Relaxed structures: Zr2VAuN

The amount of Cr in Zr2VAuN was varied, by putting it in place of one V atom in cells of 40 and 20 atoms. In each cell the atoms and the lattice relaxed.

Zr2VAuN (P4/mmm), relaxed in SOGGA (VASP) (doubtful: the cells may be in different spin or electronic states, so their differences needn't come from the stated change):
{"group": "P4/mmm", "cell": {"a": 4.459, "c": 3.857}, "sites": [["Au", "1c", 0.5, 0.5, 0], ["N", "1b", 0, 0, 0.5], ["V", "1a", 0, 0, 0], ["Zr", "2e", 0, 0.5, 0.5]]}

Zr2VAuN (P4/mmm), relaxed in HSE06 (our DFT code) (doubtful: the cells may be in different spin or electronic states, so their differences needn't come from the stated change):
{"group": "P4/mmm", "cell": {"a": 4.51, "c": 3.86}, "sites": [["Au", "1c", 0.5, 0.5, 0], ["N", "1b", 0, 0, 0.5], ["V", "1a", 0, 0, 0], ["Zr", "2e", 0, 0.5, 0.5]]}

Cr substituting for V in Zr2VAuN (P4/mmm), 12.5% Cr, spin-polarized, relaxed in PBEsol (our DFT code) (doubtful):
{"group": "I4/mmm", "cell": {"a": 8.935, "c": 15.467}, "sites": [["Au", "8f", 0.25, 0.25, 0.25], ["Au", "8h", 0.2436, 0.2436, 0.5], ["Cr", "2a", 0, 0, 0], ["N", "4e", 0, 0, 0.1227], ["N", "4e", 0, 0, 0.3737], ["N", "8g", 0, 0.5, 0.125], ["V", "2b", 0, 0, 0.5], ["V", "4c", 0, 0.5, 0], ["V", "4d", 0, 0.5, 0.25], ["V", "4e", 0, 0, 0.2478], ["Zr", "16n", 0, 0.2494, 0.1212], ["Zr", "16n", 0, 0.2502, 0.3733]]}

Cr substituting for V in Zr2VAuN (P4/mmm), 12.5% Cr, spin-polarized, relaxed in r2SCAN (our DFT code, second run) (doubtful):
{"group": "I4/mmm", "cell": {"a": 8.886, "c": 16.254}, "sites": [["Au", "8f", 0.25, 0.25, 0.25], ["Au", "8h", 0.249, 0.249, 0.5], ["Cr", "2a", 0, 0, 0], ["N", "4e", 0, 0, 0.1236], ["N", "4e", 0, 0, 0.3758], ["N", "8g", 0, 0.5, 0.1249], ["V", "2b", 0, 0, 0.5], ["V", "4c", 0, 0.5, 0], ["V", "4d", 0, 0.5, 0.25], ["V", "4e", 0, 0, 0.2505], ["Zr", "16n", 0, 0.2494, 0.125], ["Zr", "16n", 0, 0.2504, 0.3748]]}

Cr substituting for V in Zr2VAuN (P4/mmm), 12.5% Cr, spin-polarized, relaxed in HSE06 (our DFT code) (doubtful):
{"group": "I4/mmm", "cell": {"a": 8.814, "c": 16.589}, "sites": [["Au", "8f", 0.25, 0.25, 0.25], ["Au", "8h", 0.2496, 0.2496, 0.5], ["Cr", "2a", 0, 0, 0], ["N", "4e", 0, 0, 0.1221], ["N", "4e", 0, 0, 0.3745], ["N", "8g", 0, 0.5, 0.125], ["V", "2b", 0, 0, 0.5], ["V", "4c", 0, 0.5, 0], ["V", "4d", 0, 0.5, 0.25], ["V", "4e", 0, 0, 0.249], ["Zr", "16n", 0, 0.2501, 0.3747], ["Zr", "16n", 0, 0.2508, 0.1256]]}

Cr substituting for V in Zr2VAuN (P4/mmm), 25% Cr, spin-polarized, relaxed in r2SCAN (our DFT code) (doubtful):
{"group": "I4/mmm", "cell": {"a": 8.948, "c": 7.98}, "sites": [["Au", "8h", 0.2481, 0.2481, 0.5], ["Cr", "2a", 0, 0, 0], ["N", "4d", 0, 0.5, 0.25], ["N", "4e", 0, 0, 0.2474], ["V", "2b", 0, 0, 0.5], ["V", "4c", 0, 0.5, 0], ["Zr", "16n", 0, 0.2504, 0.2503]]}

Cr substituting for V in Zr2VAuN (P4/mmm), 25% Cr, spin-polarized, relaxed in PBEsol (our DFT code) (doubtful: the cells may be in different spin or electronic states, so their differences needn't come from the stated change):
{"group": "I4/mmm", "cell": {"a": 8.947, "c": 7.678}, "sites": [["Au", "8h", 0.2352, 0.2352, 0.5], ["Cr", "2a", 0, 0, 0], ["N", "4d", 0, 0.5, 0.25], ["N", "4e", 0, 0, 0.2468], ["V", "2b", 0, 0, 0.5], ["V", "4c", 0, 0.5, 0], ["Zr", "16n", 0, 0.2498, 0.2319]]}

Cr substituting for V in Zr2VAuN (P4/mmm), 25% Cr, spin-polarized, relaxed in SOGGA (VASP) (doubtful: the cells may be in different spin or electronic states, so their differences needn't come from the stated change):
{"group": "I4/mmm", "cell": {"a": 8.922, "c": 7.666}, "sites": [["Au", "8h", 0.2355, 0.2355, 0.5], ["Cr", "2a", 0, 0, 0], ["N", "4d", 0, 0.5, 0.25], ["N", "4e", 0, 0, 0.2468], ["V", "2b", 0, 0, 0.5], ["V", "4c", 0, 0.5, 0], ["Zr", "16n", 0, 0.2498, 0.2322]]}

Cr substituting for V in Zr2VAuN (P4/mmm), 25% Cr, spin-polarized, relaxed in HSE06 (our DFT code) (doubtful):
{"group": "I4/mmm", "cell": {"a": 8.806, "c": 8.295}, "sites": [["Au", "8h", 0.2496, 0.2496, 0.5], ["Cr", "2a", 0, 0, 0], ["N", "4d", 0, 0.5, 0.25], ["N", "4e", 0, 0, 0.2452], ["V", "2b", 0, 0, 0.5], ["V", "4c", 0, 0.5, 0], ["Zr", "16n", 0, 0.251, 0.2513]]}
